Relaxed structures from a DFT study of interstitial Ta in BN (P63/mmc)

They can include metastable forms and reference structures, such as a clean host or a free molecule. Learned potentials proposed many of the starting structures, and made any amorphous part.

A periodic cell (B48N48Ta, charge +3, net moment 2 μB), relaxed in r2SCAN+rVV10 with forces of up to 0.23 eV/Å left:
97
Lattice="3.7508 -6.4965 6.5286 -7.5016 0 6.5286 -5.001 -8.662 0" pbc="T T T"
B -1.245 -5.056 1.637
B -2.47 -7.202 1.715
N -2.503 -5.775 1.678
B -3.743 -5.04 1.732
N -3.751 -3.608 1.688
N -1.251 -3.607 1.672
B -2.507 -2.899 1.73
B 0 -2.92 1.699
N -6.238 -7.947 1.825
N -3.761 -7.95 1.81
N -5.001 -5.757 1.832
N -2.515 -1.451 1.832
N 0.003 -1.428 1.797
B -3.7 -9.411 2.002
B -5.003 -7.16 1.969
B -1.302 -0.746 1.967
N 1.238 -5.045 4.696
B -3.761 -12.253 4.824
B -8.736 -7.939 4.816
N 0 -7.216 4.85
B -0.024 -5.775 4.809
B -6.244 -3.623 4.811
B -4.976 -1.459 4.815
N -2.501 -11.551 4.872
N -5.003 -11.547 4.894
B -7.501 -10.109 4.924
B -5.003 -10.104 4.941
B -2.5 -10.099 4.928
N -8.757 -9.38 4.869
N -6.253 -9.383 4.923
N -3.751 -9.383 4.921
N -1.25 -9.383 4.929
B -6.25 -7.939 4.936
B -1.258 -7.94 4.914
N -7.5 -7.218 4.88
N -5.001 -7.218 4.933
N -2.501 -7.217 4.93
B -7.499 -5.775 4.866
B -4.999 -5.773 4.932
B -2.505 -5.774 4.928
N -6.251 -5.053 4.885
N -3.752 -5.051 4.939
N -1.253 -5.051 4.89
B -3.749 -3.612 4.92
B -1.256 -3.608 4.909
N -5.006 -2.884 4.865
N -2.504 -2.885 4.932
B -3.75 -7.937 4.953
Ta 3.746 -6.495 6.526
N -6.249 -12.271 8.123
B -7.497 -11.548 8.144
B -5.004 -11.545 8.135
N -5 -10.106 8.116
B -6.247 -9.383 8.125
B -3.753 -9.383 8.123
N -6.252 -7.939 8.123
N -3.752 -7.939 8.122
B -7.495 -7.216 8.138
B -5.003 -7.219 8.101
B -2.503 -7.217 8.119
N -7.503 -5.773 8.123
N -5.002 -5.773 8.132
N -2.5 -5.774 8.132
B -6.253 -5.057 8.125
B -3.75 -5.053 8.113
B -1.252 -5.047 8.132
B -3.777 -13.697 8.242
N -3.747 -12.272 8.191
B -2.508 -11.533 8.244
N -7.5 -10.105 8.162
N -2.501 -10.103 8.169
B -8.729 -9.382 8.242
B -1.253 -9.382 8.189
N -8.753 -7.941 8.2
N -1.253 -7.939 8.176
B -0.018 -7.217 8.241
N 0.004 -5.776 8.188
N -6.252 -3.605 8.18
N -3.75 -3.61 8.159
B -4.992 -2.903 8.229
N -9.991 -10.112 8.355
B -7.451 -14.41 11.088
B -3.749 -7.996 11.084
B -5.053 -5.745 11.051
N -6.237 -13.705 11.225
N -3.752 -9.4 11.221
N -4.991 -7.207 11.241
N -2.515 -7.21 11.231
N -8.756 -13.729 11.256
B -6.246 -12.256 11.325
B -5.01 -10.116 11.32
B -6.282 -7.955 11.336
B -8.753 -12.238 11.355
N -7.503 -11.55 11.382
N -5.001 -11.549 11.366
B -7.507 -10.101 11.415
N -6.25 -9.381 11.374

A periodic cell (B48N48Ta, charge +1, net moment 2 μB), relaxed in r2SCAN+rVV10 with forces of up to 0.20 eV/Å left:
97
Lattice="3.7508 -6.4965 6.5286 -7.5016 0 6.5286 -5.001 -8.662 0" pbc="T T T"
B -1.252 -5.054 1.633
B -2.484 -7.212 1.726
N -2.505 -5.777 1.672
B -3.754 -5.041 1.708
N -3.754 -3.603 1.678
N -1.251 -3.607 1.671
B -2.509 -2.892 1.719
B -0.001 -2.904 1.704
B -5.001 -7.176 1.801
N -5.002 -5.742 1.78
N -2.522 -1.454 1.818
N 0.002 -1.439 1.846
B -3.704 -9.406 1.928
N -3.75 -7.952 1.86
N -6.252 -7.948 1.861
B -1.292 -0.739 1.923
N 1.223 -5.034 4.7
B -3.761 -12.259 4.833
B -8.74 -7.936 4.826
N -0.003 -7.214 4.845
B -0.018 -5.768 4.809
B -6.254 -3.622 4.834
B -4.985 -1.451 4.81
N -2.5 -11.551 4.88
N -5.006 -11.544 4.91
B -7.502 -10.106 4.932
B -2.499 -10.105 4.938
N -8.753 -9.38 4.868
N -1.248 -9.383 4.934
B -1.254 -7.94 4.914
N -7.496 -7.219 4.894
N -2.501 -7.218 4.934
B -7.499 -5.776 4.879
B -5.001 -5.777 4.933
B -2.507 -5.773 4.923
N -6.249 -5.059 4.895
N -3.754 -5.05 4.932
N -1.259 -5.049 4.887
B -3.754 -3.608 4.916
B -1.256 -3.606 4.913
N -5.007 -2.884 4.867
N -2.505 -2.885 4.934
B -5.002 -10.102 4.961
N -6.253 -9.384 4.961
N -3.748 -9.385 4.961
B -6.248 -7.94 4.951
B -3.751 -7.94 4.965
N -4.999 -7.22 4.962
Ta -7.499 -0.01 6.526
N -6.247 -12.271 8.12
B -7.496 -11.55 8.14
B -4.999 -11.547 8.138
N -5 -10.105 8.122
B -6.247 -9.382 8.13
B -3.752 -9.378 8.121
N -6.253 -7.938 8.119
N -3.754 -7.936 8.092
B -7.5 -7.217 8.139
B -5.002 -7.216 8.089
B -2.505 -7.216 8.103
N -7.505 -5.773 8.119
N -5.005 -5.771 8.093
N -2.499 -5.772 8.093
B -6.254 -5.052 8.115
B -3.75 -5.054 8.093
B -1.25 -5.05 8.122
N -3.746 -3.613 8.144
B -3.766 -13.706 8.244
N -3.746 -12.272 8.188
B -2.5 -11.533 8.22
N -7.494 -10.107 8.166
N -2.504 -10.096 8.159
B -8.736 -9.388 8.244
B -1.254 -9.379 8.175
N -8.752 -7.942 8.208
N -1.257 -7.936 8.16
B -0.013 -7.22 8.229
N 0.002 -5.776 8.187
N -6.252 -3.605 8.173
B -4.991 -2.898 8.22
N -9.976 -10.123 8.353
B -7.461 -14.419 11.131
B -5.048 -5.751 11.125
N -8.754 -13.718 11.208
N -6.23 -13.703 11.236
N -5.005 -7.205 11.192
N -2.5 -7.21 11.193
B -6.244 -12.265 11.335
B -5 -10.114 11.346
N -3.752 -9.413 11.275
B -3.752 -7.979 11.252
B -6.271 -7.944 11.327
B -8.752 -12.254 11.35
N -7.501 -11.55 11.383
N -5 -11.552 11.376
B -7.502 -10.103 11.421
N -6.249 -9.379 11.381

A periodic cell (B48N48Ta, charge -1), relaxed in r2SCAN+rVV10 with forces of up to 0.28 eV/Å left:
97
Lattice="3.7508 -6.4965 6.5286 -7.5016 0 6.5286 -5.001 -8.662 0" pbc="T T T"
B -1.254 -5.051 1.617
B -2.506 -7.218 1.698
N -2.506 -5.772 1.657
B -3.76 -5.043 1.705
N -3.755 -3.604 1.671
N -1.253 -3.607 1.658
B -2.51 -2.884 1.709
B -0.002 -2.881 1.692
B -3.721 -9.4 1.795
B -5 -7.187 1.812
N -5.005 -5.738 1.797
N -2.531 -1.457 1.806
B -1.275 -0.736 1.832
N -6.25 -7.94 1.908
N -3.751 -7.94 1.9
N 0.001 -1.443 1.906
N 1.215 -5.031 4.722
B -3.764 -12.267 4.844
B -8.744 -7.932 4.849
B -0.009 -5.764 4.828
B -6.256 -3.619 4.829
B -5.01 -1.439 4.834
N -2.503 -11.552 4.894
N -5.011 -11.542 4.918
B -7.509 -10.099 4.947
B -2.5 -10.109 4.947
N -8.759 -9.379 4.9
B -1.246 -7.939 4.931
N -7.493 -7.216 4.905
N -2.497 -7.214 4.942
N 0.001 -7.213 4.875
B -7.497 -5.775 4.886
B -5.001 -5.781 4.937
B -2.507 -5.769 4.926
N -6.246 -5.06 4.901
N -3.757 -5.049 4.933
N -1.262 -5.047 4.892
B -3.758 -3.604 4.921
B -1.259 -3.603 4.918
N -5.007 -2.885 4.874
N -2.508 -2.881 4.946
B -5.008 -10.102 4.963
N -6.256 -9.38 4.982
N -3.752 -9.387 4.982
N -1.247 -9.384 4.95
B -6.248 -7.937 4.953
B -3.744 -7.944 4.965
N -4.993 -7.223 4.971
Ta 3.733 -6.498 6.532
N -6.244 -12.274 8.113
B -7.494 -11.553 8.137
B -4.993 -11.553 8.135
N -4.998 -10.108 8.121
B -6.244 -9.382 8.128
B -3.753 -9.376 8.116
N -6.257 -7.937 8.109
N -3.756 -7.935 8.081
B -7.511 -7.218 8.12
B -5.005 -7.214 8.086
B -2.504 -7.216 8.105
N -7.503 -5.773 8.102
N -5.005 -5.772 8.068
N -2.496 -5.775 8.077
B -3.748 -5.057 8.092
B -1.243 -5.057 8.115
B -6.253 -5.044 8.102
N -3.74 -3.618 8.135
B -3.744 -13.718 8.224
N -3.744 -12.272 8.181
B -2.498 -11.534 8.222
N -7.486 -10.11 8.16
N -2.506 -10.093 8.152
B -8.741 -9.396 8.218
B -1.254 -9.38 8.17
N -8.758 -7.947 8.175
N -1.26 -7.939 8.153
B -0.008 -7.225 8.218
N 0.005 -5.779 8.165
N -6.249 -3.601 8.153
B -4.986 -2.891 8.202
N -9.966 -10.127 8.317
N -8.755 -13.715 11.147
N -5.001 -7.217 11.137
N -2.503 -7.216 11.15
B -3.75 -7.97 11.227
B -5.03 -5.758 11.228
B -7.475 -14.419 11.258
N -6.218 -13.697 11.268
B -4.996 -10.114 11.346
N -3.75 -9.418 11.25
B -6.247 -7.936 11.349
B -8.753 -12.277 11.36
B -6.243 -12.272 11.354
N -7.501 -11.552 11.402
N -4.995 -11.552 11.384
B -7.497 -10.107 11.438
N -6.248 -9.382 11.395

A periodic cell (B48N48Ta, charge +5), relaxed in r2SCAN+rVV10 with forces of up to 0.15 eV/Å left:
97
Lattice="3.7508 -6.4965 6.5286 -7.5016 0 6.5286 -5.001 -8.662 0" pbc="T T T"
Ta -0.558 -0.316 0.328
B -2.482 -7.225 1.548
N -2.51 -5.796 1.563
B -1.246 -5.09 1.59
B -3.728 -5.033 1.644
N -3.721 -3.591 1.599
B -2.473 -2.9 1.626
N -3.801 -7.98 1.659
N -1.243 -3.633 1.655
N -2.396 -1.392 1.662
N -4.988 -5.743 1.781
B 0.013 -2.982 1.771
B -3.665 -9.424 1.941
N -6.246 -7.914 1.913
B -4.972 -7.13 1.944
N 0.02 -1.469 1.908
B -6.308 -9.42 2.544
N -6.261 -9.38 4.179
B -4.962 -10.115 4.623
B -6.248 -7.891 4.621
B -7.535 -10.127 4.653
N -3.751 -9.375 4.744
N -4.998 -7.215 4.735
N -4.994 -11.53 4.758
B -8.74 -7.935 4.85
B -3.737 -7.926 4.792
N -7.493 -7.217 4.773
N -2.498 -7.21 4.845
N 0.001 -7.211 4.822
B -0.014 -5.77 4.801
N -1.24 -5.042 4.831
N 1.256 -5.039 4.806
B -1.241 -3.607 4.783
N -2.489 -2.875 4.777
B -3.743 -12.239 4.877
B -2.492 -10.093 4.907
N -8.744 -9.382 4.85
N -1.248 -9.377 4.916
B -1.258 -7.937 4.86
B -7.491 -5.764 4.869
B -4.988 -5.761 4.876
B -2.494 -5.767 4.864
N -6.24 -5.049 4.897
N -3.74 -5.047 4.905
B -6.224 -3.622 4.914
B -3.736 -3.612 4.907
N -2.498 -11.54 4.99
N -4.988 -2.884 4.977
B -4.964 -1.465 5.021
B -1.251 -12.233 5.084
N -6.275 -0.723 5.119
N -7.501 -10.122 8.135
N -4.998 -10.11 8.13
B -6.252 -9.399 8.12
B -3.748 -9.39 8.146
B -1.236 -9.378 8.142
N -8.769 -7.964 8.081
N -6.256 -7.958 8.114
N -1.216 -7.935 8.134
B -7.502 -7.242 8.093
B -5.002 -7.241 8.148
N -7.506 -5.8 8.114
N -6.254 -12.278 8.169
N -3.748 -12.259 8.229
B -7.505 -11.563 8.174
B -5.016 -11.542 8.165
B -2.504 -11.522 8.246
N -2.485 -10.098 8.168
B -8.73 -9.404 8.175
N -3.742 -7.95 8.178
B -2.491 -7.225 8.155
B 0.007 -7.201 8.164
N -5.002 -5.8 8.207
N -2.5 -5.789 8.191
N 0 -5.769 8.208
B -6.252 -5.094 8.174
B -3.752 -5.075 8.19
B -1.27 -5.048 8.182
N -6.245 -3.641 8.249
N -3.751 -3.633 8.216
B -3.81 -13.664 8.303
N -9.981 -10.135 8.319
B -4.985 -2.928 8.271
B -6.305 -7.97 11.327
B -3.71 -7.987 11.258
B -5.02 -5.716 11.261
N -4.997 -11.547 11.429
B -5.009 -10.119 11.37
N -6.251 -9.387 11.381
N -3.741 -9.385 11.35
N -4.992 -7.213 11.395
B -7.463 -14.417 11.526
N -6.244 -13.715 11.47
B -6.245 -12.26 11.48
N -7.502 -11.553 11.546
B -7.512 -10.106 11.455
N -8.768 -13.744 11.677

A periodic cell (B48N48Ta, net moment 1 μB), relaxed in r2SCAN+rVV10 with forces of up to 0.26 eV/Å left:
97
Lattice="3.7508 -6.4965 6.5286 -7.5016 0 6.5286 -5.001 -8.662 0" pbc="T T T"
B -1.253 -5.051 1.629
B -2.491 -7.213 1.701
N -2.503 -5.774 1.664
B -3.753 -5.041 1.701
N -3.758 -3.604 1.666
N -1.25 -3.606 1.661
B -2.51 -2.89 1.699
B 0.002 -2.895 1.694
B -3.713 -9.405 1.794
N -6.25 -7.939 1.83
N -3.749 -7.941 1.832
B -5 -7.178 1.797
N -5.002 -5.739 1.768
N -2.532 -1.459 1.766
N 0.002 -1.443 1.832
B -1.284 -0.741 1.794
B -8.741 -7.934 4.847
B -0.016 -5.766 4.841
N 1.213 -5.03 4.761
B -6.25 -3.622 4.838
B -4.998 -1.446 4.83
B -3.766 -12.261 4.852
N -5.012 -11.541 4.914
N -2.504 -11.549 4.887
B -7.506 -10.101 4.931
B -2.501 -10.105 4.935
N -8.757 -9.381 4.885
N -1.248 -9.384 4.933
B -6.246 -7.939 4.944
B -1.249 -7.94 4.922
N -7.493 -7.219 4.901
N -2.497 -7.218 4.938
N 0.001 -7.215 4.871
B -7.496 -5.778 4.885
B -4.998 -5.78 4.933
B -2.505 -5.774 4.927
N -6.246 -5.061 4.9
N -3.752 -5.052 4.93
N -1.262 -5.046 4.898
B -3.755 -3.608 4.916
B -1.26 -3.603 4.916
N -5.004 -2.884 4.871
N -2.509 -2.882 4.934
B -5.005 -10.101 4.952
N -6.254 -9.381 4.96
N -3.75 -9.385 4.964
B -3.747 -7.942 4.959
N -4.995 -7.221 4.958
Ta -1.256 -15.149 6.531
N -6.245 -12.274 8.12
B -7.493 -11.553 8.137
B -4.998 -11.549 8.138
N -4.999 -10.106 8.123
B -6.247 -9.383 8.127
B -3.754 -9.377 8.121
N -6.255 -7.939 8.116
N -3.757 -7.935 8.096
B -7.503 -7.216 8.131
B -5.006 -7.215 8.095
B -2.506 -7.217 8.11
N -7.504 -5.772 8.12
N -5.002 -5.772 8.089
N -2.499 -5.775 8.093
B -6.252 -5.051 8.118
B -3.748 -5.055 8.101
B -1.248 -5.055 8.123
N -3.742 -3.615 8.139
B -3.757 -13.71 8.224
N -3.748 -12.271 8.182
B -2.501 -11.535 8.216
N -7.49 -10.11 8.155
N -2.507 -10.096 8.154
B -8.737 -9.391 8.213
B -1.257 -9.379 8.169
N -8.752 -7.942 8.183
N -1.26 -7.938 8.153
B -0.012 -7.223 8.207
N 0.003 -5.776 8.168
N -6.249 -3.607 8.166
B -4.987 -2.895 8.201
N -9.966 -10.126 8.293
N -8.755 -13.714 11.221
N -5.002 -7.216 11.221
N -2.505 -7.216 11.222
B -7.469 -14.414 11.26
N -6.22 -13.697 11.288
N -3.75 -9.42 11.286
B -3.752 -7.981 11.258
B -5.041 -5.752 11.259
B -8.755 -12.261 11.359
B -6.243 -12.266 11.355
N -4.995 -11.553 11.388
N -7.503 -11.55 11.392
B -7.5 -10.105 11.425
B -4.999 -10.117 11.353
N -6.249 -9.383 11.39
B -6.26 -7.944 11.352

A periodic cell (B48N48Ta, charge +2, net moment 3 μB), relaxed in r2SCAN+rVV10 with forces of up to 0.14 eV/Å left:
97
Lattice="3.7508 -6.4965 6.5286 -7.5016 0 6.5286 -5.001 -8.662 0" pbc="T T T"
Ta -0.002 0 0.002
B -1.246 -5.055 1.647
B -2.477 -7.206 1.733
N -2.503 -5.774 1.693
B -3.747 -5.042 1.742
N -3.751 -3.608 1.694
N -1.252 -3.607 1.688
B -2.507 -2.894 1.739
B 0.001 -2.913 1.721
N -6.245 -7.944 1.849
N -5.002 -5.755 1.838
N -2.518 -1.45 1.835
N -3.758 -7.944 1.855
N 0.001 -1.435 1.85
B -3.706 -9.409 1.955
B -5.002 -7.168 1.959
B -1.292 -0.745 1.956
N 1.229 -5.039 4.697
B -3.761 -12.259 4.828
B -8.739 -7.939 4.82
N 0.001 -7.217 4.85
B -0.017 -5.772 4.813
B -6.246 -3.621 4.812
B -4.982 -1.456 4.811
N -2.501 -11.551 4.871
N -5.004 -11.546 4.906
B -7.501 -10.107 4.934
B -2.5 -10.102 4.933
N -8.757 -9.382 4.871
N -6.253 -9.381 4.949
N -1.248 -9.383 4.93
B -1.255 -7.939 4.917
N -7.5 -7.217 4.888
N -2.501 -7.217 4.94
B -7.5 -5.774 4.869
B -5.001 -5.774 4.939
B -2.503 -5.772 4.934
N -6.252 -5.053 4.89
N -3.753 -5.053 4.942
N -1.254 -5.05 4.895
B -3.749 -3.612 4.923
B -1.256 -3.607 4.918
N -5.004 -2.885 4.862
N -2.505 -2.884 4.94
B -5.004 -10.105 4.958
N -3.751 -9.385 4.951
B -6.25 -7.938 4.951
B -3.749 -7.94 4.967
N -4.999 -7.219 4.953
N -6.249 -12.272 8.114
B -7.497 -11.549 8.135
B -5.004 -11.545 8.131
N -4.999 -10.104 8.112
B -6.249 -9.384 8.12
B -3.752 -9.382 8.115
N -6.252 -7.939 8.113
N -3.753 -7.938 8.101
B -7.498 -7.217 8.136
B -5.004 -7.217 8.086
B -2.502 -7.218 8.104
N -7.503 -5.774 8.123
N -5.002 -5.772 8.101
N -2.499 -5.775 8.105
B -6.253 -5.054 8.12
B -3.749 -5.052 8.096
B -1.251 -5.049 8.12
N -3.748 -3.611 8.146
B -3.772 -13.699 8.243
N -3.748 -12.271 8.192
B -2.506 -11.535 8.242
N -7.499 -10.106 8.157
N -2.501 -10.103 8.165
B -8.736 -9.386 8.24
B -1.252 -9.383 8.186
N -8.754 -7.941 8.203
N -1.253 -7.94 8.166
B -0.014 -7.218 8.235
N 0.004 -5.776 8.183
N -6.251 -3.605 8.182
B -4.991 -2.897 8.225
N -9.984 -10.116 8.356
B -7.459 -14.41 11.098
B -3.751 -7.99 11.095
B -5.049 -5.746 11.099
N -8.753 -13.724 11.203
N -6.234 -13.705 11.22
N -3.751 -9.404 11.216
N -4.992 -7.211 11.198
N -2.511 -7.212 11.205
B -6.246 -12.261 11.315
B -8.754 -12.246 11.333
B -5.007 -10.114 11.312
B -6.274 -7.949 11.319
N -7.503 -11.55 11.366
N -5.001 -11.549 11.36
B -7.506 -10.102 11.406
N -6.25 -9.38 11.36

A periodic cell (B100N100Ta, charge +1, net moment 2 μB), relaxed in r2SCAN+rVV10:
201
Lattice="12.5026 0 0 6.2513 10.8276 0 0 0 13.0573" pbc="T T T"
Ta 6.251 10.823 0
N 6.25 0.722 1.633
B 5.003 1.445 1.641
B 7.497 1.445 1.643
N 4.999 2.887 1.615
N 7.501 2.887 1.616
B 3.751 3.61 1.633
B 6.25 3.609 1.608
B 8.749 3.609 1.633
N 3.75 5.052 1.625
N 6.25 5.053 1.61
N 8.751 5.052 1.623
B 5 5.771 1.633
B 7.501 5.771 1.631
B 10.001 5.775 1.64
B 15.003 5.775 1.643
N 12.502 7.22 1.642
B 12.502 10.107 1.648
N 3.75 0.72 1.693
N 8.751 0.72 1.696
B 2.517 1.451 1.73
B 9.984 1.452 1.731
N 2.497 2.885 1.674
N 10.004 2.885 1.673
B 11.251 3.623 1.708
B 13.752 3.623 1.71
N 11.25 5.06 1.654
N 13.754 5.06 1.656
B 12.502 5.779 1.654
N 5 7.219 1.682
N 7.501 7.219 1.68
N 10.003 7.217 1.657
N 15.001 7.217 1.66
B 6.251 7.921 1.721
B 8.759 7.931 1.725
B 11.254 7.939 1.657
B 13.75 7.94 1.659
B 16.245 7.931 1.728
N 11.255 9.384 1.661
N 13.749 9.384 1.663
B 10.014 10.102 1.733
B 14.99 10.103 1.736
N 1.249 0.712 1.845
N 11.252 0.712 1.844
B 12.502 1.488 1.794
N 12.502 2.921 1.784
N 6.251 9.389 1.837
N 8.772 9.371 1.83
N 16.232 9.371 1.833
B 7.541 10.088 1.924
B 17.462 10.088 1.925
B 3.752 0.722 4.925
B 6.251 0.722 4.912
B 8.75 0.722 4.926
N 2.5 1.443 4.928
N 5.001 1.443 4.909
N 7.501 1.443 4.909
N 10.002 1.443 4.928
N 12.502 1.444 4.949
B 2.501 2.889 4.923
B 5.001 2.887 4.905
B 7.501 2.888 4.905
B 10.002 2.889 4.923
B 12.502 2.889 4.934
N 3.751 3.609 4.907
N 6.251 3.609 4.897
N 8.752 3.609 4.906
N 11.252 3.609 4.924
N 13.753 3.609 4.924
B 3.75 5.053 4.909
B 6.251 5.052 4.904
B 8.752 5.053 4.908
B 11.252 5.053 4.915
B 13.753 5.053 4.916
N 5.001 5.774 4.907
N 7.501 5.774 4.906
N 10.002 5.774 4.909
N 12.502 5.774 4.911
N 15.003 5.774 4.91
B 5 7.217 4.926
B 7.502 7.217 4.925
B 10.003 7.217 4.918
B 12.503 7.218 4.912
B 15.002 7.217 4.92
N 6.251 7.94 4.93
N 8.752 7.939 4.928
N 11.252 7.94 4.913
N 13.753 7.94 4.914
N 16.253 7.939 4.929
B 8.754 9.382 4.94
B 11.253 9.383 4.92
B 13.752 9.383 4.921
B 16.251 9.382 4.942
N 7.502 10.105 4.947
N 10.002 10.105 4.928
N 12.502 10.105 4.913
N 15.002 10.105 4.93
N 17.503 10.105 4.948
B 1.25 0.723 4.95
B 11.252 0.723 4.952
B 6.251 9.382 4.954
N 1.251 0.722 8.109
N 3.751 0.722 8.127
N 6.252 0.722 8.143
N 8.751 0.722 8.128
N 11.252 0.723 8.11
B 2.503 1.445 8.115
B 5.002 1.444 8.136
B 7.501 1.445 8.137
B 10 1.445 8.117
B 12.503 1.445 8.103
N 2.501 2.888 8.127
N 5.001 2.888 8.143
N 7.502 2.888 8.144
N 10.002 2.888 8.129
N 12.503 2.888 8.127
B 3.752 3.61 8.137
B 6.251 3.61 8.145
B 8.751 3.61 8.139
B 11.251 3.611 8.132
B 13.754 3.611 8.131
N 3.751 5.053 8.147
N 6.252 5.053 8.146
N 8.752 5.053 8.148
N 13.753 5.053 8.15
B 5.001 5.774 8.141
B 7.502 5.774 8.142
B 10.002 5.775 8.149
B 15.003 5.775 8.148
N 5.001 7.218 8.133
N 7.502 7.218 8.133
B 6.251 7.938 8.123
B 8.752 7.939 8.134
B 16.253 7.939 8.134
N 6.252 9.384 8.107
N 8.752 9.384 8.129
N 11.253 9.384 8.148
N 13.753 9.384 8.148
N 16.254 9.384 8.129
B 7.502 10.104 8.105
B 10.003 10.106 8.131
B 12.503 10.106 8.145
B 15.002 10.106 8.131
B 17.503 10.104 8.106
N 11.252 5.053 8.151
B 12.503 5.775 8.153
N 10.002 7.218 8.151
N 12.503 7.218 8.159
N 15.003 7.218 8.15
B 11.253 7.94 8.152
B 13.753 7.94 8.152
B 1.291 0.739 11.132
B 11.212 0.739 11.133
N 12.503 1.438 11.222
N 2.521 1.456 11.224
N 9.982 1.456 11.228
N 7.502 10.115 11.211
N 17.505 10.115 11.211
B 3.764 0.725 11.321
B 8.74 0.725 11.324
B 2.509 2.896 11.329
B 9.995 2.897 11.333
B 12.503 2.906 11.337
B 5.002 7.204 11.346
B 7.502 7.204 11.347
N 6.252 7.906 11.27
B 6.252 9.339 11.261
B 8.77 9.376 11.325
B 16.237 9.376 11.326
B 6.252 0.721 11.409
N 5.005 1.444 11.393
N 7.499 1.444 11.396
B 5.003 2.888 11.398
B 7.5 2.888 11.399
N 3.753 3.61 11.396
N 6.251 3.607 11.415
N 8.751 3.61 11.4
N 11.253 3.608 11.378
N 13.753 3.608 11.375
B 6.252 5.048 11.403
B 3.751 5.052 11.413
B 8.753 5.052 11.416
B 11.253 5.057 11.425
B 13.754 5.056 11.424
N 5 5.767 11.4
N 7.504 5.767 11.403
N 10.003 5.775 11.434
N 12.503 5.774 11.447
N 15.003 5.775 11.431
B 10.004 7.218 11.424
B 12.503 7.218 11.448
B 15.002 7.218 11.423
N 8.749 7.942 11.383
N 11.252 7.941 11.441
N 13.754 7.941 11.441
N 16.257 7.942 11.382
B 11.256 9.382 11.414
B 13.75 9.382 11.415
N 10.003 10.107 11.361
N 12.503 10.105 11.424
N 15.004 10.107 11.364
